Relaxed structures: Nb4Cr4CN3

One point defect at a time was put into Nb4Cr4CN3: Cr-on-Nb antisite (next to 5 N); C interstitial; O interstitial. The perfect cell has 24 atoms. Its lattice was held, and the atoms relaxed.

Nb4Cr4CN3 (Amm2), relaxed in r2SCAN:
{"group": "Amm2", "cell": {"a": 3.023, "b": 6.052, "c": 14.699}, "sites": [["C", "2b", 0.5, 0, 0.9299], ["Cr", "2b", 0.5, 0, 0.2921], ["Cr", "2b", 0.5, 0, 0.7906], ["Cr", "4d", 0, 0.249, 0.2082], ["N", "2b", 0.5, 0, 0.4317], ["N", "4d", 0, 0.248, 0.5704], ["Nb", "2b", 0.5, 0, 0.0861], ["Nb", "2b", 0.5, 0, 0.5892], ["Nb", "4d", 0, 0.2475, 0.9117]]}

A neutral Cr-on-Nb antisite (next to 5 N) in Nb4Cr4CN3 (Amm2), 24-atom cell, spin-polarized, relaxed in r2SCAN (doubtful):
24
Lattice="6.0453 0 0 0 -6.0523 0 -3.0227 3.0262 -7.3497" pbc="T T T"
N -1.511 0 -6.356
N 1.511 0 -6.373
C -1.511 -3.026 -6.344
C 1.511 -3.026 -6.333
Nb 0.004 -1.526 -6.106
Nb 3.018 -1.526 -6.106
Nb 0.004 1.526 -6.106
Nb 3.018 1.526 -6.106
Cr -1.511 -3.026 -4.279
Cr 1.511 -3.026 -4.282
Cr -1.511 0 -4.307
Cr 1.511 0 -4.314
Cr -0.008 -4.532 -3.029
Cr 3.031 -4.532 -3.029
Cr -0.008 -1.521 -3.029
Cr 3.031 -1.521 -3.029
Nb 1.511 -3.026 -1.278
Cr 4.534 -3.026 -1.152
Nb 1.511 0 -1.228
Nb 4.534 0 -1.228
N -0.045 -4.484 -1.045
N 3.067 -4.484 -1.045
N -0.045 -1.568 -1.045
N 3.067 -1.568 -1.045

A neutral Cr-on-Nb antisite (next to 5 N) in Nb4Cr4CN3 (Amm2), 24-atom cell, spin-polarized, relaxed in PBEsol:
24
Lattice="6.0282 0 0 0 -6.0349 0 -3.0141 3.0174 -7.2576" pbc="T T T"
N 1.507 0 -6.255
C -1.507 -3.017 -6.233
C 1.507 -3.017 -6.221
N -1.507 0 -6.243
Nb 0.012 -1.51 -6.027
Nb 3.003 -1.51 -6.027
Nb 0.012 1.51 -6.027
Nb 3.003 1.51 -6.027
Cr -1.507 -3.017 -4.222
Cr 1.507 -3.017 -4.209
Cr -1.507 0 -4.231
Cr 1.507 0 -4.223
Cr -0.018 -4.514 -3.008
Cr 3.032 -4.514 -3.008
Cr -0.018 -1.521 -3.008
Cr 3.032 -1.521 -3.008
Nb 1.507 -3.017 -1.257
Cr 4.521 -3.017 -1.244
Nb 1.507 0 -1.194
Nb 4.521 0 -1.212
N -0.05 -4.468 -1.051
N 3.065 -4.468 -1.051
N -0.05 -1.567 -1.051
N 3.065 -1.567 -1.051

A neutral C interstitial in Nb4Cr4CN3 (Amm2), 24-atom cell, relaxed in r2SCAN:
25
Lattice="6.0453 0 0 0 -6.0523 0 -3.0227 3.0262 -7.3497" pbc="T T T"
C 1.572 -3.026 -6.356
N 1.572 -0.005 -6.381
C -1.451 -3.022 -6.3
N -1.451 -0.005 -6.331
Nb 0.072 -1.531 -6.075
Nb 3.072 -1.531 -6.075
Nb 0.06 1.531 -6.07
Nb 3.084 1.531 -6.07
Cr 1.572 -3.065 -4.304
Cr -1.451 -3.025 -4.291
Cr -1.451 -0.007 -4.321
Cr 1.572 0.041 -4.332
Cr 0.078 -4.545 -3.064
Cr 3.065 -4.545 -3.064
C 4.594 -1.5 -3.064
Cr 0.348 -1.499 -3.014
Cr 2.796 -1.499 -3.014
Nb 1.572 -3.064 -1.252
Nb 4.594 -2.987 -1.341
Nb 4.594 -0.038 -1.301
Nb 1.572 0.03 -1.204
N 0.029 -4.53 -1.043
N 3.114 -4.53 -1.043
N 0.105 -1.526 -0.973
N 3.038 -1.526 -0.973

A neutral C interstitial in Nb4Cr4CN3 (Amm2), 24-atom cell, relaxed in PBEsol:
25
Lattice="6.0282 0 0 0 -6.0349 0 -3.0141 3.0174 -7.2576" pbc="T T T"
C 1.567 -3.019 -6.267
N 1.567 -0.004 -6.289
C -1.447 -3.013 -6.206
N -1.447 -0.005 -6.235
Nb 0.074 -1.524 -6.028
Nb 3.061 -1.524 -6.028
Nb 0.059 1.524 -6.021
Nb 3.076 1.524 -6.021
Cr 1.567 -3.064 -4.253
Cr -1.447 -0.003 -4.268
Cr 1.567 0.048 -4.283
Cr -1.447 -3.024 -4.235
Cr 0.081 -4.532 -3.026
Cr 3.054 -4.532 -3.026
Cr 0.349 -1.494 -2.97
Cr 2.786 -1.494 -2.97
C 4.581 -1.496 -3.025
Nb 4.581 -2.96 -1.306
Nb 4.581 -0.054 -1.266
Nb 1.567 -3.066 -1.202
Nb 1.567 0.041 -1.156
N 0.016 -4.519 -1.043
N 3.119 -4.519 -1.043
N 0.118 -1.519 -0.972
N 3.017 -1.519 -0.972

A neutral O interstitial in Nb4Cr4CN3 (Amm2), 24-atom cell, relaxed in r2SCAN:
25
Lattice="6.0453 0 0 0 -6.0523 0 -3.0227 3.0262 -7.3497" pbc="T T T"
O -1.511 -2.433 -6.96
N 1.511 -0.13 -6.373
C 1.511 -3.1 -6.272
N -1.511 -0.042 -6.301
Nb 0.064 -1.538 -6.015
Nb 2.958 -1.538 -6.015
C -1.511 -3.302 -5.932
Nb 0.056 1.382 -5.949
Nb 2.967 1.382 -5.949
Cr -1.511 -0.067 -4.259
Cr 1.511 -0.011 -4.308
Cr 1.511 -3.031 -4.236
Cr -1.511 -3.032 -4.117
Cr -0.023 -4.521 -3.092
Cr 3.045 -4.521 -3.092
Cr -0.01 -1.506 -3.029
Cr 3.032 -1.506 -3.029
Nb 1.511 0.004 -1.528
Nb 1.511 -2.989 -1.28
Nb 4.534 -2.96 -1.306
Nb 4.534 0 -1.228
N -0.025 -4.496 -1.138
N 3.047 -4.496 -1.138
N 0.035 -1.471 -0.978
N 2.988 -1.471 -0.978

A neutral O interstitial in Nb4Cr4CN3 (Amm2), 24-atom cell, relaxed in PBEsol:
25
Lattice="6.0282 0 0 0 -6.0349 0 -3.0141 3.0174 -7.2576" pbc="T T T"
O -1.507 -2.416 -6.881
N 1.507 -0.129 -6.28
C 1.507 -3.092 -6.183
N -1.507 -0.048 -6.213
Nb 0.066 -1.532 -5.961
Nb 2.948 -1.532 -5.961
C -1.507 -3.292 -5.866
Nb 0.057 1.376 -5.905
Nb 2.957 1.376 -5.905
Cr 1.507 -0.015 -4.259
Cr 1.507 -3.032 -4.186
Cr -1.507 -0.067 -4.211
Cr -1.507 -3.019 -4.062
Cr -0.028 -4.505 -3.052
Cr 3.042 -4.505 -3.052
Cr -0.014 -1.506 -2.989
Cr 3.028 -1.506 -2.989
Nb 1.507 0.008 -1.518
Nb 4.521 -2.947 -1.258
Nb 1.507 -2.981 -1.239
Nb 4.521 -0.001 -1.18
N -0.023 -4.485 -1.118
N 3.037 -4.485 -1.118
N 0.039 -1.462 -0.968
N 2.975 -1.462 -0.968
